Trigonal LaCoSbS from first principles

This crystal was derived from LaZnSbS (R-3m) by replacing Zn by Co.

VASP relaxed the cell in r2SCAN, with PBE PAW potentials (S, Co, Sb, La), a 500 eV cutoff, Gaussian smearing of 0.1 eV. A copy was also relaxed with PBEsol (VASP).

Computing times, on virtual CPUs of a shared Intel Xeon server
Method | k-points | One run
r2SCAN (VASP) | 10×10×10 | 6.6 min on 16 CPUs
PBEsol (VASP) | 10×10×10 | 2.4 min on 8 CPUs
One run is the wall time to compute the 8-atom cell from scratch, at fixed geometry with those k-points, plus any analysis of its bands, orbitals and charges, which differs between methods.

The properties listed below are for a state with no moment on Co. The formation energy's elemental references include the S8 molecule. The density of states is a broadened average over interpolated bands, and can be 20% or more from the value at the Fermi level itself.

data_LaCoSbS
_symmetry_space_group_name_H-M 'R-3m'
_symmetry_Int_Tables_number 166
_cell_length_a 4.39
_cell_length_b 4.39
_cell_length_c 35.171
_cell_angle_alpha 90
_cell_angle_beta 90
_cell_angle_gamma 120
loop_
_atom_site_label
_atom_site_fract_x
_atom_site_fract_y
_atom_site_fract_z
S1 0 0 0.1963
Co1 0 0 0.3055
Sb1 0 0 0.3745
La1 0 0 0.1076

Method | Formation energy (eV/atom) | Volume per atom (Å³) | Density of states at E_F (states/eV per atom)
r2SCAN | −0.995 | 24.46 | 0.67
PBEsol | −0.904 | 23.45 | 0.70

It has no band gap in r2SCAN, and the states at the Fermi level are mainly Co d. The machine-learned potential MACE-MPA-0 has no result, as it relaxes the crystal to another structure.